Relaxed structures: HfSn2SiO8

Biaxial strain was applied to HfSn2SiO8 in the (001) plane. Positive strain is tensile. Indices refer to the conventional cell of the ordered crystal (Cmmm). The atoms and the rest of the lattice relaxed, so that the only stress is the imposed one.

HfSn2SiO8 (Cmmm), relaxed in revTPSS (VASP):
{"group": "Cmmm", "cell": {"a": 6.56, "b": 6.622, "c": 6.216}, "sites": [["Hf", "2d", 0, 0, 0.5], ["O", "4i", 0, 0.2794, 0], ["O", "4j", 0, 0.3078, 0.5], ["O", "8o", 0.182, 0, 0.2216], ["Si", "2a", 0, 0, 0], ["Sn", "4l", 0, 0.5, 0.2381]]}

HfSn2SiO8 (Cmmm), relaxed in PBE (SIESTA):
{"group": "Cmmm", "cell": {"a": 6.62, "b": 6.674, "c": 6.278}, "sites": [["Hf", "2d", 0, 0, 0.5], ["O", "4i", 0, 0.2808, 0], ["O", "4j", 0, 0.3077, 0.5], ["O", "8o", 0.1806, 0, 0.2226], ["Si", "2a", 0, 0, 0], ["Sn", "4l", 0, 0.5, 0.2386]]}

HfSn2SiO8 (Cmmm), -1.5% biaxial strain in the (001) plane, relaxed in PBEsol (VASP):
{"group": "Cmmm", "cell": {"a": 6.432, "b": 6.488, "c": 6.24}, "sites": [["Hf", "2d", 0, 0, 0.5], ["O", "4i", 0, 0.2799, 0], ["O", "4j", 0, 0.3093, 0.5], ["O", "8o", 0.1826, 0, 0.2225], ["Si", "2a", 0, 0, 0], ["Sn", "4l", 0, 0.5, 0.2381]]}

HfSn2SiO8 (Cmmm), -1.5% biaxial strain in the (001) plane, relaxed in revTPSS (VASP):
{"group": "Cmmm", "cell": {"a": 6.462, "b": 6.523, "c": 6.278}, "sites": [["Hf", "2d", 0, 0, 0.5], ["O", "4i", 0, 0.2787, 0], ["O", "4j", 0, 0.3089, 0.5], ["O", "8o", 0.182, 0, 0.2218], ["Si", "2a", 0, 0, 0], ["Sn", "4l", 0, 0.5, 0.2376]]}

HfSn2SiO8 (Cmmm), -1.5% biaxial strain in the (001) plane, relaxed in PBE (SIESTA):
{"group": "Cmmm", "cell": {"a": 6.521, "b": 6.575, "c": 6.338}, "sites": [["Hf", "2d", 0, 0, 0.5], ["O", "4i", 0, 0.2797, 0], ["O", "4j", 0, 0.3086, 0.5], ["O", "8o", 0.181, 0, 0.2229], ["Si", "2a", 0, 0, 0], ["Sn", "4l", 0, 0.5, 0.2381]]}

HfSn2SiO8 (Cmmm), +1.5% biaxial strain in the (001) plane, relaxed in PBEsol (VASP):
{"group": "Cmmm", "cell": {"a": 6.628, "b": 6.685, "c": 6.124}, "sites": [["Hf", "2d", 0, 0, 0.5], ["O", "4i", 0, 0.2821, 0], ["O", "4j", 0, 0.3075, 0.5], ["O", "8o", 0.1819, 0, 0.2221], ["Si", "2a", 0, 0, 0], ["Sn", "4l", 0, 0.5, 0.2391]]}

HfSn2SiO8 (Cmmm), +1.5% biaxial strain in the (001) plane, relaxed in revTPSS (VASP):
{"group": "Cmmm", "cell": {"a": 6.659, "b": 6.721, "c": 6.16}, "sites": [["Hf", "2d", 0, 0, 0.5], ["O", "4i", 0, 0.2806, 0], ["O", "4j", 0, 0.307, 0.5], ["O", "8o", 0.1815, 0, 0.2214], ["Si", "2a", 0, 0, 0], ["Sn", "4l", 0, 0.5, 0.2386]]}

HfSn2SiO8 (Cmmm), +1.5% biaxial strain in the (001) plane, relaxed in PBE (SIESTA):
{"group": "Cmmm", "cell": {"a": 6.72, "b": 6.775, "c": 6.223}, "sites": [["Hf", "2d", 0, 0, 0.5], ["O", "4i", 0, 0.2824, 0], ["O", "4j", 0, 0.307, 0.5], ["O", "8o", 0.1798, 0, 0.2224], ["Si", "2a", 0, 0, 0], ["Sn", "4l", 0, 0.5, 0.2391]]}

HfSn2SiO8 (Cmmm), +3% biaxial strain in the (001) plane, relaxed in PBEsol (VASP):
{"group": "Cmmm", "cell": {"a": 6.725, "b": 6.784, "c": 6.076}, "sites": [["Hf", "2d", 0, 0, 0.5], ["O", "4i", 0, 0.284, 0], ["O", "4j", 0, 0.307, 0.5], ["O", "8o", 0.1809, 0, 0.2218], ["Si", "2a", 0, 0, 0], ["Sn", "4l", 0, 0.5, 0.2396]]}

HfSn2SiO8 (Cmmm), +3% biaxial strain in the (001) plane, relaxed in revTPSS (VASP):
{"group": "Cmmm", "cell": {"a": 6.757, "b": 6.821, "c": 6.11}, "sites": [["Hf", "2d", 0, 0, 0.5], ["O", "4i", 0, 0.2824, 0], ["O", "4j", 0, 0.3065, 0.5], ["O", "8o", 0.1806, 0, 0.2212], ["Si", "2a", 0, 0, 0], ["Sn", "4l", 0, 0.5, 0.239]]}

HfSn2SiO8 (Cmmm), +3% biaxial strain in the (001) plane, relaxed in PBE (SIESTA):
{"group": "Cmmm", "cell": {"a": 6.819, "b": 6.875, "c": 6.175}, "sites": [["Hf", "2d", 0, 0, 0.5], ["O", "4i", 0, 0.2845, 0], ["O", "4j", 0, 0.3066, 0.5], ["O", "8o", 0.1786, 0, 0.2221], ["Si", "2a", 0, 0, 0], ["Sn", "4l", 0, 0.5, 0.2396]]}

HfSn2SiO8 (Cmmm), +3% biaxial strain in the (001) plane, other dimensions held, relaxed in PBEsol (VASP):
{"group": "Cmmm", "cell": {"a": 6.725, "b": 6.784, "c": 6.178}, "sites": [["Hf", "2d", 0, 0, 0.5], ["O", "4i", 0, 0.2847, 0], ["O", "4j", 0, 0.3077, 0.5], ["O", "8o", 0.1801, 0, 0.2222], ["Si", "2a", 0, 0, 0], ["Sn", "4l", 0, 0.5, 0.2394]]}

HfSn2SiO8 (Cmmm), +3% biaxial strain in the (001) plane, other dimensions held, relaxed in revTPSS (VASP):
{"group": "Cmmm", "cell": {"a": 6.757, "b": 6.821, "c": 6.216}, "sites": [["Hf", "2d", 0, 0, 0.5], ["O", "4i", 0, 0.2831, 0], ["O", "4j", 0, 0.3072, 0.5], ["O", "8o", 0.1797, 0, 0.2215], ["Si", "2a", 0, 0, 0], ["Sn", "4l", 0, 0.5, 0.2388]]}

HfSn2SiO8 (Cmmm), +3% biaxial strain in the (001) plane, other dimensions held, relaxed in PBE (SIESTA):
{"group": "Cmmm", "cell": {"a": 6.819, "b": 6.875, "c": 6.278}, "sites": [["Hf", "2d", 0, 0, 0.5], ["O", "4i", 0, 0.285, 0], ["O", "4j", 0, 0.3072, 0.5], ["O", "8o", 0.1779, 0, 0.2224], ["Si", "2a", 0, 0, 0], ["Sn", "4l", 0, 0.5, 0.2393]]}
